Relaxed structures: RuCoSi2

The outermost plane of Ru on both faces of a (100) film of RuCoSi2 was replaced by Pd, Ir or Pt. The film has 16 atoms in its cell. They relaxed, at the in-plane lattice that an earlier step gave it.

A (100) film of RuCoSi2, about 9 Å thick, relaxed in PBE (VASP):
16
Lattice="4.6104 0 0 0 4.612 0 0 0 21.3715" pbc="T T F"
Ru 2.897 3.054 6.745
Si 0.651 3.841 6.681
Si 1.604 1.436 7.823
Co 3.992 0.654 7.974
Si 3.855 3.086 8.835
Co 1.68 4.036 8.963
Ru 0.69 1.692 10.112
Si 3.073 0.763 10.241
Si 0.768 3.931 11.13
Ru 2.995 3.002 11.259
Co 3.985 0.659 12.408
Si 1.55 1.609 12.536
Co 1.687 4.041 13.397
Si 3.909 3.258 13.548
Ru 0.591 1.641 14.626
Si 2.956 0.853 14.69

A (100) film of RuCoSi2, about 9 Å thick, with Pd for the outermost Ru, spin-polarized, relaxed in PBE (VASP):
16
Lattice="4.6104 0 0 0 4.612 0 0 0 21.0088" pbc="T T F"
Pd 2.889 3.079 6.485
Si 0.633 3.934 6.464
Si 1.602 1.459 7.687
Co 3.966 0.678 7.801
Si 3.9 3.097 8.642
Co 1.683 4 8.764
Ru 0.699 1.683 9.948
Si 3.069 0.756 10.061
Si 0.764 3.938 10.948
Ru 3.004 3.012 11.06
Co 3.988 0.695 12.244
Si 1.594 1.597 12.366
Co 1.661 4.017 13.208
Si 3.907 3.236 13.322
Si 2.938 0.761 14.545
Pd 0.584 1.616 14.524

A (100) film of RuCoSi2, about 9 Å thick, with Ir for the outermost Ru, relaxed in PBE (VASP):
16
Lattice="4.6104 0 0 0 4.612 0 0 0 21.0088" pbc="T T F"
Si 0.605 3.798 6.424
Ir 2.871 3.043 6.608
Si 1.59 1.387 7.617
Co 4.005 0.651 7.759
Si 3.895 3.127 8.686
Co 1.687 4.043 8.793
Ru 0.703 1.692 9.92
Si 3.086 0.773 10.044
Si 0.781 3.922 10.965
Ru 3.009 3.002 11.089
Co 3.992 0.652 12.215
Si 1.59 1.568 12.322
Co 1.699 4.043 13.25
Si 3.895 3.308 13.392
Ir 0.566 1.652 14.401
Si 2.91 0.896 14.585

A (100) film of RuCoSi2, about 9 Å thick, with Pt for the outermost Ru, spin-polarized, relaxed in PBE (VASP):
16
Lattice="4.6104 0 0 0 4.612 0 0 0 21.0088" pbc="T T F"
Si 0.599 3.83 6.381
Pt 2.873 3.042 6.563
Si 1.579 1.395 7.645
Co 3.994 0.657 7.756
Si 3.925 3.131 8.679
Co 1.681 4.013 8.797
Ru 0.707 1.685 9.933
Si 3.083 0.769 10.034
Si 0.777 3.926 10.975
Ru 3.013 3.009 11.075
Co 3.986 0.681 12.211
Si 1.62 1.563 12.33
Co 1.689 4.038 13.253
Si 3.884 3.299 13.364
Pt 0.568 1.653 14.445
Si 2.904 0.865 14.628
